Tetragonal Gd5Pd2Cd from first principles

The starting structure is that of Eu5Cu2Cd (I4/mcm), with Eu replaced by Gd, and Cu replaced by Pd.

Method
VASP relaxed the atoms and the lattice in PBE+U, with PBE PAW potentials (Pd, Cd, Gd), a 520 eV cutoff, Gaussian smearing of 0.1 eV, U = 6 eV on Gd f and 5×5×5 k-points along the computed cell's own vectors. The spins are collinear and spin–orbit coupling is left out, so no moment has an orbital part. An atom's moment is the part within a sphere round it, so the atoms' moments needn't add up to the cell's. In a test, a search of spin orders like the one below ended with antiparallel spins for three in four known antiferromagnets, and with parallel ones for seven in eight ferromagnets.

Computing times, on virtual CPUs of a shared Intel Xeon server
Method | k-points | Work | Runs | Total CPU time
PBE+U (VASP) | 5×5×5 | 1 cell of 16 atoms, relaxed | 5 | 53 h
A total includes any relaxation, mostly from another method's geometry, and further runs for band edges, spin states, other properties or references, whose cells and meshes can differ.

The PBE+U formation energy is against the pure elements, each relaxed by the same method, and has no fitted corrections. In a test on known compounds, such values lay typically 0.05 eV per atom from measured enthalpies, and over 0.18 in one case of ten. It doesn't show whether the crystal is stable against other compounds.

Structure
The crystal is tetragonal, I4/mcm (No. 140), with a = 7.975 Å, c = 13.664 Å. These and the sites are of the conventional cell, and the computed one has 16 atoms.

Element | Site | Position | Spin moment in PBE+U (μB)
Pd | 8h | 0.1313, 0.3687, 0 | 0.00
Cd | 4a | 0, 0, 1/4 | 0.02
Gd | 4c | 0, 0, 0 | 7.02
Gd | 16l | 0.3401, 0.1599, 0.1406 | 7.06

Results
Net spin moment of the 16-atom cell: PBE+U gives 76.83 μB
Formation energy: PBE+U gives −0.489 eV/atom
Volume: PBE+U gives 27.16 Å³ per atom

In PBE+U the state given has parallel spins, and no gap or one of under 0.1 eV. Its spins started with sizes of 7 μB on Gd. The crystal was first relaxed from a start with parallel spins, and two other patterns of signs were then tried at that geometry. The first state is the one given. The nearest other had antiparallel spins that don't cancel, with a net moment of 61.73 μB for this cell, and lay 11 meV per atom of Gd above it. An order that wasn't tried may lie lower. The relaxation kept the symmetry of the atoms and their starting spins. Any distortions of under 0.02 Å were then averaged out.